Relaxed structures: Ca4Te3Se

One point defect at a time was put into Ca4Te3Se: Ca vacancy (next to 6 Te); Te-on-Ca antisite (next to 6 Te); Se vacancy. The perfect cell has 32 atoms. Its lattice was held, and the atoms relaxed.

A neutral Ca vacancy (next to 6 Te) in Ca4Te3Se (Pm-3m), 32-atom cell, relaxed in PBEsol (VASP):
{"group": "Im-3m", "cell": {"a": 12.413}, "sites": [["Ca", "6b", 0, 0, 0.5], ["Ca", "24h", 0, 0.2478, 0.2478], ["Se", "8c", 0.25, 0.25, 0.25], ["Te", "12d", 0, 0.25, 0.5], ["Te", "12e", 0, 0, 0.2485]]}

A neutral Te-on-Ca antisite (next to 6 Te) in Ca4Te3Se (Pm-3m), 32-atom cell, spin-polarized, relaxed in PBEsol (VASP):
32
Lattice="-6.2065 -6.2065 -6.2065 6.2065 -6.2065 -6.2065 6.2065 -6.2065 6.2065" pbc="T T T"
Te 0.118 -12.408 -9.299
Te 3.09 -12.404 -9.299
Se 6.193 -15.512 -6.195
Te 3.09 -12.409 -6.157
Ca 6.193 -12.408 -6.175
Se -0.014 -9.305 -6.196
Ca 3.09 -9.3 -6.21
Se 6.193 -9.305 -6.196
Te 3.09 -6.202 -6.153
Ca 6.21 -15.488 -3.092
Te 9.296 -15.336 -3.092
Te 0.007 -12.408 -3.092
Ca 3.09 -12.408 -3.093
Te 6.173 -12.408 -3.092
Ca 9.296 -12.406 -3.092
Te 9.296 -9.476 -3.092
Ca -0.031 -9.329 -3.092
Te 3.09 -9.282 -3.092
Ca 6.21 -9.329 -3.092
Te -0.145 -6.202 -3.092
Ca 3.09 -6.202 -3.092
Te 3.09 -3.121 -3.092
Te 3.09 -12.409 -0.028
Ca 6.193 -12.408 -0.01
Ca 12.399 -12.408 -0.01
Ca 3.09 -9.3 0.026
Se 6.193 -9.305 0.011
Ca 9.296 -9.311 -0.004
Te 3.09 -6.202 -0.032
Ca 6.193 -6.202 0.032
Ca 3.09 -3.104 0.026
Ca 6.176 -9.281 3.114

A neutral Se vacancy in Ca4Te3Se (Pm-3m), 32-atom cell, spin-polarized, relaxed in PBEsol (VASP):
{"group": "Im-3m", "cell": {"a": 12.413}, "sites": [["Ca", "8c", 0.25, 0.25, 0.25], ["Ca", "12d", 0, 0.25, 0.5], ["Ca", "12e", 0, 0, 0.2676], ["Se", "6b", 0, 0, 0.5], ["Te", "24h", 0, 0.2489, 0.2489]]}
